Relaxed structures from a DFT study of K on Ti's site in TiO2 (P42/mnm)

They can include metastable forms and reference structures, such as a clean host or a free molecule. Learned potentials proposed many of the starting structures, and made any amorphous part.

A periodic cell (KO128Ti63, charge +1), relaxed in r2SCAN:
192
Lattice="-9.1927 -9.1927 0 9.1927 -9.1927 0 0 -9.1927 11.8124" pbc="T T T"
O -1.377 -15.275 0.032
Ti 0.019 -13.767 0.021
O -3.191 -12.401 0.015
O 1.393 -12.43 0.002
O 6.004 -12.378 0.013
O -5.873 -10.694 0.028
O -1.383 -10.623 0.011
O 3.227 -10.64 0.009
O 1.39 -7.796 0.002
O 5.976 -7.81 0.002
O -1.396 -6.008 0.01
O 3.218 -6.018 0.001
Ti 0.013 -4.613 0.004
O -1.374 -1.413 0.005
Ti -4.564 -13.815 0.075
Ti -4.456 -9.305 0.112
K 0.332 -17.224 0.159
Ti 7.019 -11.401 1.442
Ti -2.355 -16.147 1.508
O 0.928 -14.773 1.462
O -3.7 -14.682 1.509
O 3.68 -12.952 1.476
O -5.496 -12.924 1.49
O -0.882 -12.936 1.487
Ti -2.232 -11.552 1.498
Ti 2.306 -11.521 1.498
Ti -6.966 -11.388 1.473
O -3.638 -10.103 1.527
O 0.913 -10.112 1.467
O 5.536 -10.074 1.496
O -5.505 -8.322 1.469
O -0.914 -8.319 1.47
O 3.687 -8.326 1.463
Ti -2.286 -6.901 1.493
Ti 2.321 -6.93 1.456
O -3.719 -5.53 1.468
O 0.922 -5.488 1.468
O -0.883 -3.695 1.475
O -8.198 -10.066 1.619
Ti 2.556 -15.929 1.699
O -1.154 -17.482 1.878
Ti -0.012 -18.433 2.946
O 1.452 -16.943 2.913
O 6.016 -12.38 2.939
O 3.208 -10.626 2.943
Ti 0 -9.197 2.927
Ti 4.623 -9.202 2.931
O 1.396 -7.796 2.928
O -1.392 -6.005 2.936
O 3.216 -6.013 2.945
Ti 0.026 -4.572 2.931
O -3.334 -16.921 3.048
O -1.428 -15.152 2.995
Ti 0.006 -13.887 2.985
Ti -4.622 -13.75 2.966
Ti 4.731 -13.724 2.959
O -7.782 -12.401 2.974
O -3.183 -12.395 2.962
O 1.406 -12.435 2.956
O 7.847 -10.653 3.007
O -5.942 -10.62 2.983
O -1.368 -10.625 2.956
Ti -4.619 -9.195 3.027
O -3.212 -7.794 2.959
O 3.282 -15.161 3.1
O 5.528 -14.674 4.44
O -0.877 -12.908 4.439
O 3.717 -12.887 4.424
O 8.288 -12.919 4.431
Ti -6.889 -11.489 4.44
Ti -2.285 -11.523 4.436
Ti 2.304 -11.529 4.418
O -3.672 -10.095 4.444
O 0.922 -10.105 4.405
O 5.509 -10.102 4.42
O -0.894 -8.31 4.406
O 3.652 -8.337 4.428
Ti -2.29 -6.9 4.427
Ti 2.309 -6.881 4.365
O 0.911 -5.509 4.414
O 0.935 -19.275 4.493
O -0.9 -17.471 4.52
O 3.682 -17.519 4.459
Ti 2.213 -16.187 4.53
Ti -2.291 -16.092 4.457
O -3.676 -14.657 4.46
O 0.896 -14.731 4.456
O -5.489 -12.888 4.454
Ti 6.884 -11.534 4.452
Ti 4.565 -9.187 5.837
O -1.385 -19.824 5.912
Ti -0.035 -18.434 5.905
O -3.228 -16.979 5.928
O -5.972 -15.198 5.869
O 3.191 -15.219 5.913
Ti -4.576 -13.814 5.902
Ti -0.008 -13.795 5.934
Ti 4.531 -13.796 5.902
O -7.787 -12.403 5.913
O -3.167 -12.376 5.93
O 1.406 -12.41 5.905
O 5.995 -12.407 5.924
O -5.972 -10.612 5.931
O -1.368 -10.6 5.904
O 3.221 -10.628 5.902
Ti -4.592 -9.239 5.947
Ti 0.027 -9.25 5.856
O -3.204 -7.798 5.896
O 1.395 -7.794 5.859
O -1.39 -6.003 5.899
Ti 0.031 -4.633 5.874
O 1.383 -17.003 5.973
O -1.396 -15.193 5.952
O -3.637 -19.303 7.327
Ti -6.894 -16.157 7.265
O 0.954 -10.064 7.338
O -0.893 -8.279 7.327
O -0.884 -22.096 7.377
Ti -2.256 -20.749 7.385
Ti 2.292 -20.72 7.399
O 0.904 -19.305 7.418
O -5.498 -17.546 7.38
O -0.926 -17.515 7.419
O 3.684 -17.515 7.384
Ti -2.31 -16.11 7.399
Ti 2.31 -16.076 7.443
Ti 6.861 -16.087 7.357
O -8.281 -14.685 7.365
O -3.66 -14.668 7.395
O 0.926 -14.675 7.416
O 5.498 -14.689 7.359
O -5.468 -12.874 7.391
O -0.888 -12.898 7.396
O 3.675 -12.938 7.39
Ti -2.268 -11.478 7.385
Ti 2.277 -11.472 7.377
O -3.656 -10.085 7.406
Ti -4.497 -18.543 8.741
O -5.912 -15.141 8.73
Ti -0.045 -23.031 8.819
Ti 0.002 -18.399 8.849
O -7.798 -16.858 8.785
O 5.918 -16.946 8.818
O 7.76 -15.147 8.827
Ti 4.655 -13.833 8.842
Ti -4.475 -13.677 8.841
O 3.327 -10.693 8.825
Ti -0.05 -9.054 8.795
O -3.197 -21.595 8.863
O 1.402 -21.619 8.879
O -1.389 -19.819 8.874
O 3.207 -19.808 8.879
Ti 4.597 -18.36 8.873
O -3.253 -16.996 8.892
O 1.394 -16.99 8.881
O -1.392 -15.205 8.877
O 3.226 -15.219 8.88
Ti -0.008 -13.783 8.882
O -3.157 -12.346 8.869
O 1.361 -12.307 8.913
O -1.266 -10.615 8.867
O 8.162 -17.434 10.057
Ti -6.783 -15.819 10.109
O 1.451 -9.721 10.232
O 3.684 -22.129 10.343
Ti -2.272 -20.712 10.348
Ti 2.302 -20.695 10.319
O -3.667 -19.281 10.345
O 5.533 -19.272 10.327
O -5.62 -17.573 10.275
O -0.909 -17.509 10.35
Ti -2.303 -16.098 10.341
O -3.695 -14.689 10.341
O 0.926 -14.676 10.343
O 5.509 -14.685 10.339
O 3.719 -12.95 10.336
O 0.877 -23.955 10.354
O -0.896 -22.12 10.352
O 0.911 -19.303 10.352
O 3.684 -17.518 10.359
Ti 2.301 -16.098 10.356
Ti 6.866 -16.101 10.351
O -0.906 -12.909 10.35
Ti 2.447 -11.634 10.359
Ti -2.17 -11.385 10.376
O -6.964 -17.934 10.849
Ti 0.004 -18.411 11.798
Ti 4.594 -18.442 11.8
O -3.228 -17.003 11.805
O -6.081 -15.339 11.783
Ti -4.503 -13.701 11.804
O 1.374 -12.331 11.783

A periodic cell (KO52Ti25, charge +1), relaxed in HSE06:
78
Lattice="9.1927 0 -2.9531 0 4.5963 -8.8593 4.5963 9.1927 0" pbc="T T T"
K 9.488 5.743 -11.662
Ti 6.809 6.826 -10.329
O 10.085 8.186 -10.336
O 8.292 9.99 -10.33
Ti 11.529 11.492 -10.347
O 10.087 12.935 -10.303
O 7.993 5.507 -9.921
Ti 9.109 4.515 -8.883
O 10.617 6.054 -8.853
O 3.07 7.622 -8.867
O 5.954 10.663 -8.894
O 5.797 6.068 -8.788
O 7.723 7.801 -8.805
Ti 9.193 9.026 -8.83
Ti 4.662 9.295 -8.846
O 10.549 10.552 -8.84
O 7.88 12.291 -8.849
O 12.371 12.308 -8.827
Ti 4.728 4.53 -8.747
O 5.51 3.724 -7.356
Ti 6.879 6.859 -7.369
O 5.455 8.312 -7.378
O 3.674 10.048 -7.378
O 8.261 10.025 -7.414
O 12.878 10.085 -7.391
Ti 11.399 11.375 -7.413
Ti 6.823 11.676 -7.411
O 3.629 5.451 -7.348
O 8.235 5.492 -7.312
O 10.07 8.274 -7.346
O 0.965 3.727 -7.23
Ti 11.34 6.775 -7.247
Ti 2.52 7.046 -7.131
Ti 9.07 9.313 -5.966
O 3.237 3.166 -5.898
O 7.717 3.202 -5.912
Ti 9.033 4.532 -5.94
O 5.952 6.018 -5.871
O 10.559 5.969 -5.86
O 7.752 7.77 -5.9
Ti 4.707 9.211 -5.91
O 6 10.606 -5.931
O 10.461 10.644 -5.933
Ti 4.503 4.615 -5.821
O 3.261 7.827 -5.778
O 12.696 10.124 -4.711
Ti 2.217 2.275 -4.478
Ti 6.856 6.949 -4.472
O 10.116 8.289 -4.48
Ti 6.844 2.302 -4.42
O 10.044 3.622 -4.392
O 0.872 3.719 -4.394
O 5.495 3.768 -4.393
O 8.249 5.417 -4.39
O 3.677 5.487 -4.397
Ti 11.588 6.922 -4.354
O 5.539 8.341 -4.444
O 8.255 10.018 -4.405
Ti 9.286 9.024 -3.092
O 1.366 1.548 -3.013
O 3.248 3.233 -3.038
Ti 9.24 4.643 -2.984
O 7.929 7.651 -2.981
Ti 4.464 9.273 -2.97
O 5.888 1.391 -2.929
O 7.756 3.066 -2.924
Ti 4.709 4.686 -2.924
O 10.54 5.96 -2.926
O 5.945 6.107 -2.873
O 3.261 7.728 -2.909
O 12.322 7.701 -2.92
Ti 2.373 2.572 -1.674
O 6.033 8.665 -1.6
O 3.468 0.777 -1.52
O 5.457 3.739 -1.45
Ti 7.105 6.784 -1.475
O 3.645 5.429 -1.444
O 2.184 0.452 -0.977

A periodic cell (KO52Ti25, net moment 1 μB), relaxed in HSE06:
78
Lattice="9.1927 0 -2.9531 0 4.5963 -8.8593 4.5963 9.1927 0" pbc="T T T"
K 9.487 5.908 -11.594
Ti 6.803 6.854 -10.319
O 10.107 8.199 -10.321
O 8.316 9.985 -10.333
Ti 11.526 11.485 -10.348
O 10.09 12.897 -10.298
O 7.986 5.513 -9.909
Ti 9.103 4.521 -8.89
Ti 4.614 4.657 -8.85
O 10.62 6.053 -8.86
O 3.065 7.635 -8.865
Ti 4.624 9.245 -8.866
O 5.962 10.618 -8.883
O 7.869 12.27 -8.863
O 7.729 7.814 -8.805
Ti 9.194 9.064 -8.778
O 10.545 10.563 -8.841
O 12.377 12.316 -8.835
O 5.851 6.068 -8.74
O 5.483 3.747 -7.395
O 3.605 5.464 -7.377
Ti 6.923 6.848 -7.354
O 5.452 8.307 -7.376
O 3.665 10.035 -7.385
O 8.286 10.02 -7.386
O 12.857 10.106 -7.427
Ti 11.346 11.465 -7.421
Ti 6.817 11.675 -7.429
O 8.273 5.501 -7.298
Ti 11.343 6.753 -7.253
O 10.08 8.261 -7.34
O 0.959 3.733 -7.246
Ti 2.521 7.079 -7.13
O 3.236 3.172 -5.917
O 7.723 3.227 -5.935
Ti 9.07 4.509 -5.906
Ti 4.558 4.576 -5.875
O 5.967 6.016 -5.865
O 10.574 5.95 -5.856
O 7.764 7.778 -5.871
Ti 4.707 9.225 -5.926
Ti 9.111 9.306 -5.898
O 6.002 10.602 -5.94
O 10.487 10.65 -5.931
O 3.264 7.825 -5.766
O 12.742 10.175 -4.696
Ti 2.208 2.302 -4.49
Ti 6.851 6.977 -4.453
Ti 6.86 2.314 -4.404
O 10.066 3.561 -4.379
O 0.883 3.707 -4.401
O 5.477 3.745 -4.416
O 8.297 5.426 -4.385
O 3.681 5.479 -4.412
O 5.52 8.329 -4.449
O 10.106 8.302 -4.448
O 8.276 10.059 -4.405
Ti 11.531 6.978 -4.346
O 6.008 1.379 -2.974
O 1.403 1.468 -3.044
O 3.216 3.212 -3.027
Ti 9.291 4.592 -3.01
Ti 9.244 9.104 -2.972
Ti 4.384 9.282 -3.015
O 7.754 3.127 -2.901
Ti 4.648 4.707 -2.942
O 5.97 6.042 -2.901
O 10.565 5.956 -2.93
O 3.228 7.746 -2.923
O 7.854 7.726 -2.935
O 12.318 7.706 -2.917
Ti 2.481 2.346 -1.687
O 3.857 0.983 -1.554
O 5.774 8.506 -1.585
O 5.425 3.701 -1.457
O 3.667 5.457 -1.458
Ti 7.101 6.703 -1.463
O 1.863 0.216 -0.969

A periodic cell (KO52Ti25, charge -1), relaxed in HSE06:
78
Lattice="9.1927 0 -2.9531 0 4.5963 -8.8593 4.5963 9.1927 0" pbc="T T T"
Ti 7.016 6.821 -10.366
O 10.1 8.321 -10.293
O 8.27 10.013 -10.329
Ti 11.491 11.458 -10.341
O 10.031 12.909 -10.258
O 8.241 5.524 -10.168
Ti 9.184 4.626 -8.895
Ti 4.67 9.287 -8.923
Ti 4.599 4.712 -8.839
O 10.581 6.043 -8.829
O 5.948 6.051 -8.83
O 1.507 6.207 -8.811
O 7.777 7.806 -8.825
O 3.263 7.863 -8.837
Ti 9.248 9.115 -8.787
O 10.541 10.6 -8.818
O 6.033 10.663 -8.801
O 12.326 12.393 -8.835
O 7.723 12.484 -8.818
O 5.453 3.743 -7.369
Ti 2.353 6.946 -7.366
Ti 6.892 6.886 -7.411
O 5.498 8.325 -7.4
O 3.71 10.141 -7.381
O 8.306 10.086 -7.366
O 12.869 10.108 -7.431
Ti 11.393 11.603 -7.422
O 3.693 5.523 -7.321
O 8.267 5.513 -7.336
Ti 11.418 6.835 -7.341
O 10.071 8.308 -7.343
Ti 6.902 11.51 -7.246
O 1.02 3.587 -6.968
Ti 4.585 9.119 -5.99
O 7.719 3.245 -5.925
Ti 9.126 4.578 -5.93
O 6.01 6.042 -5.884
O 10.534 5.994 -5.904
O 3.196 7.832 -5.861
O 7.79 7.823 -5.91
O 12.296 7.811 -5.909
Ti 9.187 9.341 -5.863
O 10.517 10.663 -5.902
O 3.284 3.144 -5.796
Ti 4.58 4.593 -5.818
O 6.058 10.539 -5.832
O 12.822 10.149 -4.695
Ti 6.98 6.983 -4.527
O 5.495 8.327 -4.517
Ti 6.995 2.213 -4.432
O 10.067 3.713 -4.436
O 5.52 3.828 -4.355
O 3.662 5.511 -4.414
O 8.225 5.481 -4.364
Ti 11.432 6.927 -4.398
O 10.054 8.318 -4.435
O 8.295 10.081 -4.363
Ti 2.193 2.238 -4.348
O 0.867 3.661 -4.319
Ti 4.444 9.227 -3.14
Ti 9.229 4.564 -2.976
O 1.422 1.317 -2.881
O 6.018 1.4 -2.939
O 7.828 3.133 -2.947
O 3.186 3.205 -2.942
Ti 4.48 4.495 -2.934
O 10.512 5.947 -2.932
O 5.837 6.28 -2.883
O 12.141 7.718 -2.932
O 7.867 7.774 -2.936
Ti 9.225 9.17 -2.921
O 5.481 7.441 -2.141
O 3.701 0.927 -1.456
O 5.512 3.799 -1.491
O 3.667 5.516 -1.455
Ti 2.304 2.327 -1.369
Ti 7.176 6.849 -1.367
K 4.992 8.806 -0.243

A periodic cell (KO52Ti25, charge -3), relaxed in HSE06:
78
Lattice="9.1927 0 -2.9531 0 4.5963 -8.8593 4.5963 9.1927 0" pbc="T T T"
Ti 11.455 11.448 -10.354
Ti 6.957 6.823 -10.338
O 10.08 8.284 -10.301
O 8.284 10.054 -10.336
O 10.055 12.882 -10.289
O 8.208 5.582 -10.005
Ti 4.606 4.676 -8.858
O 1.602 6.19 -8.858
O 3.276 7.89 -8.857
Ti 4.634 9.191 -8.883
O 5.98 10.694 -8.857
O 7.728 12.445 -8.856
O 12.346 12.378 -8.861
K 4.699 13.684 -8.86
Ti 9.205 4.59 -8.813
O 5.926 6.049 -8.821
O 10.625 6.025 -8.846
O 7.758 7.836 -8.819
Ti 9.187 9.177 -8.841
O 10.554 10.577 -8.836
O 12.903 10.115 -7.461
O 5.474 3.715 -7.413
O 3.701 5.498 -7.35
Ti 2.313 6.929 -7.372
Ti 6.93 6.917 -7.366
O 5.515 8.339 -7.402
O 10.086 8.294 -7.375
O 3.718 10.126 -7.384
O 8.292 10.075 -7.376
Ti 6.9 11.519 -7.364
Ti 11.489 11.515 -7.404
O 8.295 5.508 -7.316
O 1.036 3.572 -6.957
O 7.735 3.241 -5.955
O 3.299 3.146 -5.856
Ti 4.598 4.553 -5.9
Ti 9.176 4.586 -5.885
O 6.014 6.001 -5.913
O 10.581 5.981 -5.934
O 3.219 7.82 -5.883
O 7.792 7.789 -5.908
Ti 4.607 9.227 -5.931
Ti 9.207 9.227 -5.902
O 10.529 10.629 -5.945
O 6.081 10.528 -5.843
O 12.811 10.182 -4.764
O 5.504 8.274 -4.515
O 10.089 8.292 -4.471
Ti 6.94 2.223 -4.445
Ti 2.302 2.295 -4.402
O 5.51 3.716 -4.436
O 10.089 3.685 -4.434
O 3.72 5.5 -4.44
O 8.292 5.454 -4.415
Ti 2.32 6.888 -4.426
Ti 6.851 6.895 -4.446
Ti 11.493 6.85 -4.438
O 8.33 10.073 -4.394
O 0.908 3.678 -4.335
O 6.06 1.351 -2.951
O 7.818 3.115 -2.956
O 3.251 3.216 -2.97
Ti 4.656 4.585 -2.968
O 6.064 5.931 -3.006
O 10.535 5.894 -2.954
O 7.9 7.726 -3.007
O 12.136 7.657 -2.953
O 3.176 7.774 -2.962
Ti 9.195 9.127 -2.961
Ti 4.608 9.197 -2.998
O 1.452 1.419 -2.948
Ti 9.162 4.598 -2.944
O 5.643 8.171 -1.9
O 3.726 0.903 -1.509
Ti 2.331 2.355 -1.46
O 5.521 3.743 -1.474
O 3.727 5.523 -1.504
Ti 6.899 6.932 -1.476

A periodic cell (KO52Ti25, charge -2, net moment 1 μB), relaxed in HSE06:
78
Lattice="9.1927 0 -2.9531 0 4.5963 -8.8593 4.5963 9.1927 0" pbc="T T T"
Ti 11.454 11.459 -10.355
Ti 6.983 6.815 -10.348
O 10.089 8.299 -10.3
O 8.277 10.043 -10.34
O 10.045 12.895 -10.274
O 8.226 5.546 -10.087
Ti 4.587 4.69 -8.855
O 3.272 7.884 -8.852
Ti 4.651 9.218 -8.91
O 12.336 12.383 -8.851
O 7.7 12.474 -8.86
K 4.835 13.555 -8.94
Ti 9.188 4.604 -8.841
O 5.939 6.047 -8.825
O 10.605 6.032 -8.845
O 1.561 6.203 -8.842
O 7.764 7.819 -8.828
Ti 9.212 9.142 -8.808
O 10.547 10.586 -8.832
O 6.006 10.675 -8.832
O 5.459 3.723 -7.401
Ti 6.903 6.897 -7.38
Ti 11.463 6.86 -7.368
Ti 2.313 6.963 -7.372
O 5.505 8.337 -7.404
O 10.075 8.298 -7.369
O 3.712 10.14 -7.395
O 8.299 10.081 -7.378
O 12.886 10.11 -7.447
Ti 11.445 11.554 -7.416
O 3.697 5.507 -7.338
O 8.281 5.512 -7.331
Ti 6.908 11.523 -7.323
O 1.036 3.573 -6.941
Ti 4.574 9.196 -5.973
O 7.725 3.244 -5.945
Ti 4.586 4.582 -5.882
Ti 9.144 4.593 -5.894
O 6.009 6.017 -5.903
O 10.56 5.988 -5.927
O 3.209 7.829 -5.878
O 7.791 7.802 -5.906
Ti 9.2 9.284 -5.878
O 10.523 10.646 -5.926
O 3.296 3.144 -5.827
O 6.07 10.533 -5.844
O 12.819 10.172 -4.742
Ti 6.876 6.998 -4.481
O 5.505 8.303 -4.549
O 10.081 8.309 -4.467
Ti 6.942 2.247 -4.435
Ti 2.233 2.273 -4.397
O 10.078 3.698 -4.44
O 5.521 3.758 -4.402
O 3.697 5.507 -4.432
O 8.261 5.456 -4.396
Ti 11.472 6.884 -4.424
O 8.315 10.077 -4.384
O 0.884 3.668 -4.325
Ti 4.506 9.224 -3.055
O 6.047 1.373 -2.955
O 7.824 3.12 -2.954
O 3.222 3.218 -2.962
Ti 4.556 4.536 -2.963
Ti 9.18 4.594 -2.978
O 6.008 6.023 -2.957
O 7.914 7.742 -2.994
O 3.137 7.794 -2.973
O 1.444 1.368 -2.916
O 10.526 5.916 -2.95
O 12.128 7.695 -2.947
Ti 9.206 9.141 -2.95
O 5.563 7.921 -2.031
O 3.72 0.919 -1.493
O 5.513 3.758 -1.488
O 3.704 5.527 -1.491
Ti 2.315 2.342 -1.427
Ti 7.011 6.851 -1.441

A periodic cell (KO52Ti25, charge +1), relaxed in DD-RSH-CAM:
78
Lattice="9.1927 0 -2.9531 0 4.5963 -8.8593 4.5963 9.1927 0" pbc="T T T"
K 9.464 5.675 -11.667
Ti 6.821 6.827 -10.318
O 10.078 8.191 -10.331
O 8.302 9.998 -10.326
Ti 11.514 11.475 -10.345
O 10.071 12.932 -10.304
O 8.012 5.521 -9.913
Ti 9.1 4.508 -8.871
O 3.036 7.596 -8.871
Ti 4.689 9.314 -8.851
O 5.971 10.669 -8.894
O 5.808 6.063 -8.792
O 10.633 6.055 -8.844
O 7.715 7.809 -8.803
Ti 9.19 9.038 -8.818
O 10.555 10.552 -8.835
O 7.862 12.305 -8.845
O 12.357 12.311 -8.833
Ti 4.72 4.536 -8.748
O 5.498 3.72 -7.36
Ti 6.88 6.868 -7.368
O 5.451 8.317 -7.383
O 8.275 10.024 -7.407
O 3.687 10.054 -7.383
O 12.881 10.088 -7.401
Ti 11.405 11.39 -7.406
Ti 6.827 11.669 -7.396
O 3.641 5.454 -7.344
O 8.236 5.49 -7.308
O 10.068 8.269 -7.347
O 0.962 3.709 -7.202
Ti 11.358 6.789 -7.25
Ti 2.505 7.039 -7.135
Ti 9.089 9.299 -5.96
O 3.234 3.172 -5.894
O 7.705 3.209 -5.915
Ti 9.029 4.543 -5.932
O 5.962 6.021 -5.873
O 10.566 5.968 -5.869
O 7.744 7.769 -5.9
Ti 4.701 9.214 -5.913
O 6.012 10.601 -5.923
O 10.468 10.644 -5.934
Ti 4.516 4.618 -5.825
O 3.261 7.831 -5.793
O 12.706 10.146 -4.726
Ti 2.223 2.287 -4.477
Ti 6.855 6.949 -4.466
O 10.112 8.286 -4.473
Ti 6.845 2.301 -4.423
O 10.036 3.628 -4.397
O 0.857 3.718 -4.39
O 5.489 3.767 -4.391
O 8.258 5.413 -4.386
O 3.691 5.492 -4.397
Ti 11.574 6.907 -4.366
O 5.53 8.337 -4.446
O 8.268 10.023 -4.409
Ti 9.292 9.037 -3.089
O 1.366 1.547 -3.023
O 3.24 3.24 -3.029
Ti 9.234 4.625 -2.974
O 7.926 7.654 -2.988
Ti 4.458 9.278 -2.983
O 5.905 1.386 -2.926
O 7.761 3.056 -2.925
Ti 4.702 4.687 -2.926
O 10.54 5.944 -2.93
O 5.964 6.101 -2.873
O 3.256 7.736 -2.905
O 12.286 7.684 -2.921
Ti 2.351 2.567 -1.676
O 6.037 8.664 -1.621
O 3.453 0.768 -1.517
O 5.455 3.744 -1.45
Ti 7.118 6.795 -1.483
O 3.664 5.439 -1.44
O 2.175 0.459 -1.002

A periodic cell (KO52Ti25, net moment 1 μB), relaxed in DD-RSH-CAM:
78
Lattice="9.1927 0 -2.9531 0 4.5963 -8.8593 4.5963 9.1927 0" pbc="T T T"
K 9.496 5.921 -11.586
Ti 11.512 11.477 -10.352
Ti 6.818 6.864 -10.307
O 10.106 8.204 -10.318
O 8.32 9.987 -10.328
O 10.086 12.905 -10.302
O 8.012 5.526 -9.922
Ti 9.09 4.51 -8.889
Ti 4.629 4.657 -8.851
O 10.636 6.055 -8.855
O 3.034 7.604 -8.868
Ti 4.664 9.289 -8.87
O 5.977 10.626 -8.884
O 7.859 12.28 -8.862
O 5.859 6.067 -8.751
O 7.722 7.819 -8.804
Ti 9.196 9.069 -8.774
O 10.551 10.563 -8.836
O 12.366 12.319 -8.838
O 5.475 3.742 -7.391
O 3.623 5.462 -7.374
O 5.449 8.314 -7.381
O 3.676 10.043 -7.388
O 8.3 10.014 -7.384
O 12.862 10.108 -7.427
Ti 11.353 11.473 -7.414
Ti 6.831 11.677 -7.414
O 8.272 5.49 -7.303
Ti 6.923 6.85 -7.346
Ti 11.355 6.763 -7.262
O 10.078 8.256 -7.339
O 0.961 3.724 -7.226
Ti 2.517 7.072 -7.135
O 3.236 3.175 -5.915
O 7.71 3.229 -5.933
Ti 9.068 4.518 -5.892
Ti 4.559 4.58 -5.875
O 5.975 6.019 -5.869
O 10.58 5.951 -5.862
O 7.761 7.774 -5.875
Ti 4.7 9.231 -5.93
Ti 9.121 9.292 -5.896
O 6.012 10.601 -5.938
O 10.495 10.647 -5.929
O 3.269 7.832 -5.774
O 12.752 10.189 -4.685
Ti 2.197 2.311 -4.488
Ti 6.857 2.306 -4.41
O 10.056 3.567 -4.386
O 0.871 3.705 -4.402
O 5.476 3.75 -4.416
O 8.306 5.413 -4.385
O 3.695 5.485 -4.407
Ti 6.84 6.984 -4.448
O 5.515 8.329 -4.446
O 10.1 8.3 -4.438
O 8.286 10.055 -4.408
Ti 11.513 6.965 -4.349
O 6.001 1.386 -2.963
O 1.411 1.476 -3.043
O 3.222 3.219 -3.024
Ti 9.284 4.577 -3.002
Ti 9.25 9.131 -2.97
Ti 4.369 9.276 -3.009
O 7.755 3.119 -2.904
Ti 4.654 4.704 -2.944
O 10.56 5.945 -2.933
O 5.992 6.036 -2.908
O 7.855 7.721 -2.942
O 12.295 7.692 -2.917
O 3.211 7.757 -2.921
Ti 2.48 2.354 -1.687
O 5.739 8.453 -1.632
O 3.823 0.962 -1.538
O 5.431 3.712 -1.454
O 3.682 5.465 -1.457
Ti 7.12 6.723 -1.476
O 6.392 9.353 -0.997

A periodic cell (KO52Ti25, charge -1), relaxed in DD-RSH-CAM:
78
Lattice="9.1927 0 -2.9531 0 4.5963 -8.8593 4.5963 9.1927 0" pbc="T T T"
Ti 7.014 6.818 -10.358
O 10.09 8.319 -10.293
O 8.279 10.017 -10.327
Ti 11.481 11.448 -10.342
O 10.033 12.916 -10.264
O 8.237 5.532 -10.131
Ti 9.188 4.62 -8.877
Ti 4.664 9.279 -8.926
Ti 4.604 4.711 -8.84
O 5.957 6.048 -8.824
O 10.59 6.043 -8.834
O 1.53 6.206 -8.813
O 7.779 7.803 -8.821
O 3.266 7.868 -8.841
Ti 9.239 9.124 -8.786
O 10.54 10.597 -8.817
O 6.041 10.661 -8.803
O 12.318 12.383 -8.84
O 7.731 12.472 -8.822
O 5.455 3.747 -7.371
Ti 2.353 6.95 -7.369
Ti 6.893 6.888 -7.402
O 5.498 8.331 -7.405
O 3.714 10.133 -7.386
O 8.312 10.085 -7.359
O 12.869 10.1 -7.439
Ti 11.389 11.602 -7.42
O 3.701 5.522 -7.325
O 8.268 5.513 -7.328
Ti 11.427 6.847 -7.348
O 10.069 8.308 -7.347
Ti 6.895 11.511 -7.246
O 1.022 3.583 -6.956
Ti 4.589 9.123 -5.989
O 7.718 3.244 -5.93
Ti 9.129 4.58 -5.924
O 6.016 6.049 -5.877
O 10.538 5.994 -5.916
O 3.201 7.829 -5.868
O 7.787 7.822 -5.903
O 12.297 7.806 -5.909
Ti 9.192 9.332 -5.865
O 10.517 10.662 -5.904
O 3.277 3.152 -5.802
Ti 4.581 4.597 -5.822
O 6.059 10.547 -5.831
O 12.811 10.158 -4.728
Ti 6.978 6.991 -4.517
O 5.491 8.331 -4.521
Ti 2.205 2.243 -4.353
Ti 6.988 2.221 -4.439
O 10.062 3.708 -4.432
O 5.499 3.828 -4.354
O 3.661 5.505 -4.412
O 8.226 5.486 -4.37
Ti 11.418 6.911 -4.4
O 10.057 8.322 -4.432
O 8.299 10.08 -4.368
O 0.866 3.66 -4.312
Ti 4.438 9.228 -3.144
Ti 9.221 4.561 -2.978
O 1.42 1.335 -2.889
O 6.031 1.394 -2.941
O 7.827 3.128 -2.947
O 3.185 3.203 -2.942
Ti 4.472 4.497 -2.924
O 10.504 5.936 -2.936
O 5.845 6.293 -2.877
O 12.133 7.686 -2.935
O 7.873 7.771 -2.931
Ti 9.223 9.176 -2.922
O 5.498 7.45 -2.133
O 3.709 0.926 -1.455
O 5.502 3.801 -1.495
O 3.665 5.515 -1.46
Ti 2.309 2.329 -1.371
Ti 7.174 6.843 -1.366
K 4.964 8.822 -0.233
